Relaxed structures: Cu6Al

In Cu6Al, every Cu atom was replaced by Co, Ni, Ru or Pt. Each began in the structure of Cu6Al, and the atoms and the lattice relaxed within its symmetry.

Cu6Al (R-3), unstable to distortion according to a learned potential, relaxed in r2SCAN (VASP):
{"group": "R-3", "cell": {"a": 10.697, "c": 2.527}, "sites": [["Al", "3a", 0, 0, 0], ["Cu", "18f", 0.0502, 0.8094, 0.6399]]}

Cu6Al (R-3), unstable to distortion according to a learned potential, relaxed in PBEsol (Quantum ESPRESSO):
{"group": "R-3", "cell": {"a": 10.647, "c": 2.515}, "sites": [["Al", "3a", 0, 0, 0], ["Cu", "18f", 0.0507, 0.8095, 0.6385]]}

Co6Al (R-3), spin-polarized, unstable to distortion according to a learned potential, relaxed in PBEsol (Quantum ESPRESSO):
{"group": "R-3", "cell": {"a": 10.356, "c": 2.463}, "sites": [["Al", "3a", 0, 0, 0], ["Co", "18f", 0.0508, 0.8078, 0.6235]]}

Ni6Al (R-3), spin-polarized, unstable to distortion according to a learned potential, relaxed in r2SCAN (VASP):
{"group": "R-3", "cell": {"a": 10.356, "c": 2.463}, "sites": [["Al", "3a", 0, 0, 0], ["Ni", "18f", 0.0522, 0.8105, 0.6298]]}

Ni6Al (R-3), spin-polarized, unstable to distortion according to a learned potential, relaxed in PBEsol (Quantum ESPRESSO):
{"group": "R-3", "cell": {"a": 10.315, "c": 2.452}, "sites": [["Al", "3a", 0, 0, 0], ["Ni", "18f", 0.051, 0.8101, 0.6445]]}

Ru6Al (R-3), unstable to distortion according to a learned potential, relaxed in r2SCAN (VASP):
{"group": "R-3", "cell": {"a": 11.241, "c": 2.705}, "sites": [["Al", "3a", 0, 0, 0], ["Ru", "18f", 0.058, 0.8121, 0.5614]]}

Ru6Al (R-3), unstable to distortion according to a learned potential, relaxed in PBEsol (Quantum ESPRESSO):
{"group": "R-3", "cell": {"a": 11.19, "c": 2.686}, "sites": [["Al", "3a", 0, 0, 0], ["Ru", "18f", 0.0582, 0.8114, 0.5626]]}

Pt6Al (R-3), unstable to distortion according to a learned potential, relaxed in PBEsol (Quantum ESPRESSO):
{"group": "R-3", "cell": {"a": 11.476, "c": 2.75}, "sites": [["Al", "3a", 0, 0, 0], ["Pt", "18f", 0.0433, 0.8136, 0.7223]]}

Ru6Al (R-3), held on the lattice of Cu6Al, relaxed in r2SCAN (VASP):
{"group": "R-3", "cell": {"a": 10.697, "c": 2.527}, "sites": [["Al", "3a", 0, 0, 0], ["Ru", "18f", 0.0564, 0.8132, 0.5701]]}

Ru6Al (R-3), held on the lattice of Cu6Al, relaxed in PBEsol (Quantum ESPRESSO):
{"group": "R-3", "cell": {"a": 10.647, "c": 2.515}, "sites": [["Al", "3a", 0, 0, 0], ["Ru", "18f", 0.0565, 0.8128, 0.5702]]}
